Relaxed structures: K2P2O5F2

One point defect at a time was put into K2P2O5F2: K vacancy; Cu interstitial. The perfect cell has 44 atoms. Its lattice was held, and the atoms relaxed.

K2P2O5F2 (C2/c), relaxed in r2SCAN:
{"group": "C2/c", "cell": {"a": 12.628, "b": 7.541, "c": 7.24, "beta": 91.44}, "sites": [["F", "8f", 0.1522, 0.4784, 0.4296], ["K", "8f", 0.1405, 0.1367, 0.8655], ["O", "4e", 0, 0.3956, 0.25], ["O", "8f", 0.0608, 0.2004, 0.52], ["O", "8f", 0.1702, 0.2159, 0.2279], ["P", "8f", 0.0977, 0.3023, 0.3587]]}

K2P2O5F2 (C2/c), relaxed in r2SCAN+rVV10:
{"group": "C2/c", "cell": {"a": 12.369, "b": 7.425, "c": 7.18, "beta": 93.17}, "sites": [["F", "8f", 0.1562, 0.485, 0.4391], ["K", "8f", 0.141, 0.1332, 0.8715], ["O", "4e", 0, 0.4045, 0.25], ["O", "8f", 0.061, 0.2035, 0.5238], ["O", "8f", 0.1727, 0.2186, 0.2353], ["P", "8f", 0.0994, 0.3074, 0.364]]}

A neutral K vacancy in K2P2O5F2 (C2/c), 44-atom cell, spin-polarized, relaxed in r2SCAN:
43
Lattice="0 7.5411 0 -6.4618 -3.7705 7.2674 6.1657 -3.7705 7.2087" pbc="T T T"
O -0.125 4.45 1.75
P 1.11 5.045 2.587
F 1.758 3.692 2.997
O -0.992 1.491 3.561
O 0.63 -1.803 3.81
F -2.015 3.67 4.195
K -1.836 -0.991 4.564
P -1.38 2.328 4.715
O -4.224 -2.041 5.258
O 2.069 1.647 5.424
O -0.105 2.991 5.428
O 4.104 -2.152 5.581
O -2.303 1.744 5.723
P -5.193 -1.425 6.204
K 1.723 -1 6.173
P 1.086 2.339 6.286
K -4.713 2.84 6.39
F -4.554 -0.099 6.749
F 1.721 3.691 6.77
O -0.795 -1.642 6.974
O 5.38 2.216 7.028
O -5.704 -2.245 7.321
O 0.544 1.61 7.461
F 4.127 0.165 7.659
F -2.084 -3.57 7.853
K 4.514 -2.716 8.236
P -1.306 -2.261 8.225
P 4.86 1.453 8.186
K -1.972 1.115 8.282
O 2.005 -1.591 8.871
O -4.415 1.989 8.95
O -0.124 -2.976 9.049
O -2.138 -1.431 9.124
O 3.962 2.131 9.154
P 1.097 -2.271 9.83
K 1.578 1.025 9.895
F 1.794 -3.598 10.306
O -0.955 1.498 10.72
O 0.613 -1.528 11.018
F -2.172 -3.966 11.346
K -2.096 -1.106 11.747
P -1.457 -5.258 11.873
O -0.243 -4.503 12.613

A neutral K vacancy in K2P2O5F2 (C2/c), 44-atom cell, spin-polarized, relaxed in PBEsol:
43
Lattice="0 7.7027 0 -6.4092 -3.8514 7.1435 6.3767 -3.8514 7.3181" pbc="T T T"
O -0.103 4.613 1.74
P 1.156 5.21 2.563
F 1.796 3.837 2.963
O -0.982 1.402 3.59
O 0.698 -1.798 3.801
F -1.916 3.65 4.168
K -1.762 -1.072 4.569
P -1.312 2.3 4.728
O -4.191 -2.114 5.083
O 2.203 1.619 5.409
O 0.007 2.954 5.383
O 4.259 -2.211 5.734
O -2.236 1.788 5.785
P -5.161 -1.522 6.057
K 1.852 -1.043 6.138
P 1.203 2.318 6.261
K -4.67 2.893 6.261
F -4.519 -0.204 6.633
F 1.827 3.693 6.724
O -0.644 -1.657 6.941
O 5.582 2.321 7.136
O -5.669 -2.379 7.16
O 0.661 1.603 7.455
F 4.344 0.246 7.77
F -1.966 -3.528 7.921
P -1.138 -2.225 8.232
K -1.842 1.205 8.317
P 5.078 1.541 8.302
K 4.73 -2.767 8.362
O 2.194 -1.576 8.831
O -4.318 2.058 8.778
O 0.052 -2.963 9.046
O -1.919 -1.342 9.14
O 4.176 2.21 9.287
P 1.291 -2.255 9.81
K 1.763 1.057 9.858
F 1.991 -3.592 10.278
O -0.758 1.48 10.726
O 0.827 -1.504 11.013
F -1.959 -4.118 11.341
K -1.871 -1.129 11.759
P -1.243 -5.415 11.882
O -0.012 -4.652 12.6

A neutral K vacancy in K2P2O5F2 (C2/c), 44-atom cell, spin-polarized, relaxed in r2SCAN+rVV10:
43
Lattice="0 7.4245 0 -6.4367 -3.7123 7.2986 5.9301 -3.7123 7.0515" pbc="T T T"
O -0.128 4.341 1.742
P 1.086 4.961 2.591
F 1.746 3.618 3.02
O -0.974 1.522 3.494
O 0.573 -1.77 3.8
F -2.072 3.669 4.129
K -1.87 -0.937 4.512
P -1.418 2.334 4.646
O -4.191 -1.995 5.341
O 3.9 -2.126 5.413
O 1.975 1.643 5.387
O -0.18 3.018 5.405
O -2.355 1.711 5.618
K 1.585 -0.965 6.147
P -5.168 -1.357 6.265
P 0.998 2.332 6.256
K -4.692 2.829 6.44
F -4.528 -0.022 6.791
F 1.644 3.666 6.774
O -0.914 -1.618 6.923
O 5.169 2.166 6.858
O -5.689 -2.155 7.393
O 0.434 1.583 7.409
F 3.908 0.112 7.472
F -2.188 -3.597 7.717
P 4.631 1.403 8.007
K 4.282 -2.698 8.054
P -1.448 -2.281 8.142
K -2.061 1.026 8.165
O 1.845 -1.582 8.817
O -0.271 -2.993 8.978
O -2.324 -1.491 9.034
O -4.412 1.973 8.996
O 3.721 2.083 8.962
P 0.932 -2.266 9.766
K 1.406 0.991 9.832
F 1.638 -3.584 10.26
O -1.11 1.474 10.601
O 0.424 -1.52 10.943
F -2.364 -3.885 11.2
K -2.245 -1.089 11.629
P -1.639 -5.163 11.741
O -0.441 -4.388 12.491

A neutral Cu interstitial in K2P2O5F2 (C2/c), 44-atom cell, relaxed in r2SCAN:
{"group": "C2", "cell": {"a": 18.972, "b": 7.541, "c": 12.628, "beta": 130.27}, "sites": [["Cu", "2b", 0, 0.1572, 0.5], ["F", "4c", 0.0854, 0.9031, 0.9286], ["F", "4c", 0.0922, 0.3958, 0.441], ["F", "4c", 0.1609, 0.3505, 0.8235], ["F", "4c", 0.1676, 0.8668, 0.3103], ["K", "4c", 0.056, 0.5149, 0.9183], ["K", "4c", 0.0673, 0.9706, 0.3847], ["K", "4c", 0.1904, 0.7333, 0.8269], ["K", "4c", 0.1919, 0.2521, 0.3323], ["O", "2a", 0, 0.9775, 0], ["O", "2b", 0, 0.4829, 0.5], ["O", "4c", 0.0103, 0.1748, 0.1719], ["O", "4c", 0.0115, 0.6509, 0.6861], ["O", "4c", 0.1134, 0.0677, 0.6913], ["O", "4c", 0.1183, 0.5861, 0.1757], ["O", "4c", 0.135, 0.6787, 0.5695], ["O", "4c", 0.139, 0.1678, 0.0817], ["O", "4c", 0.2338, 0.5919, 0.0593], ["O", "4c", 0.2375, 0.0991, 0.5677], ["O", "4c", 0.2422, 0.2699, 0.7472], ["P", "4c", 0.0547, 0.5728, 0.455], ["P", "4c", 0.0555, 0.0766, 0.9606], ["P", "4c", 0.1959, 0.1753, 0.8033], ["P", "4c", 0.2006, 0.6841, 0.2935]]}

A neutral Cu interstitial in K2P2O5F2 (C2/c), 44-atom cell, relaxed in PBEsol:
{"group": "C2", "cell": {"a": 19.195, "b": 7.703, "c": 12.787, "beta": 131.12}, "sites": [["Cu", "2b", 0, 0.5945, 0.5], ["F", "4c", 0.082, 0.8441, 0.2362], ["F", "4c", 0.0899, 0.35, 0.7385], ["F", "4c", 0.1634, 0.9083, 0.015], ["F", "4c", 0.1702, 0.4013, 0.5173], ["K", "4c", 0.0537, 0.2433, 0.1925], ["K", "4c", 0.065, 0.7864, 0.7455], ["K", "4c", 0.1937, 0.0173, 0.5557], ["K", "4c", 0.1954, 0.511, 0.0568], ["O", "2a", 0, 0.7689, 0], ["O", "2b", 0, 0.2691, 0.5], ["O", "4c", 0.0152, 0.5782, 0.8526], ["O", "4c", 0.0164, 0.1002, 0.3433], ["O", "4c", 0.114, 0.6766, 0.5447], ["O", "4c", 0.1166, 0.1837, 0.0586], ["O", "4c", 0.1331, 0.0704, 0.6953], ["O", "4c", 0.1379, 0.5806, 0.1953], ["O", "4c", 0.2308, 0.165, 0.4011], ["O", "4c", 0.2354, 0.6663, 0.9068], ["O", "4c", 0.2482, 0.49, 0.7488], ["P", "4c", 0.0522, 0.1768, 0.65], ["P", "4c", 0.0529, 0.672, 0.1474], ["P", "4c", 0.1986, 0.0836, 0.1027], ["P", "4c", 0.2006, 0.5778, 0.6004]]}

A neutral Cu interstitial in K2P2O5F2 (C2/c), 44-atom cell, relaxed in r2SCAN+rVV10:
{"group": "C2", "cell": {"a": 18.427, "b": 7.425, "c": 12.369, "beta": 128.92}, "sites": [["Cu", "2b", 0, 0.1718, 0.5], ["F", "4c", 0.0917, 0.8957, 0.932], ["F", "4c", 0.0965, 0.3924, 0.4409], ["F", "4c", 0.1534, 0.3478, 0.8236], ["F", "4c", 0.1656, 0.8776, 0.3077], ["K", "4c", 0.0587, 0.5114, 0.9213], ["K", "4c", 0.0698, 0.9742, 0.3913], ["K", "4c", 0.1883, 0.7307, 0.8254], ["K", "4c", 0.1883, 0.2581, 0.33], ["O", "2a", 0, 0.9679, 0], ["O", "2b", 0, 0.4785, 0.5], ["O", "4c", 0.0069, 0.1691, 0.1719], ["O", "4c", 0.0078, 0.6514, 0.6857], ["O", "4c", 0.1102, 0.064, 0.6875], ["O", "4c", 0.1169, 0.591, 0.1741], ["O", "4c", 0.1377, 0.6787, 0.5708], ["O", "4c", 0.1399, 0.1662, 0.0827], ["O", "4c", 0.2392, 0.5861, 0.0615], ["O", "4c", 0.2403, 0.1046, 0.5692], ["O", "4c", 0.2407, 0.2765, 0.7491], ["P", "4c", 0.0575, 0.5721, 0.4554], ["P", "4c", 0.058, 0.0706, 0.9613], ["P", "4c", 0.1916, 0.1735, 0.802], ["P", "4c", 0.1992, 0.6908, 0.2918]]}
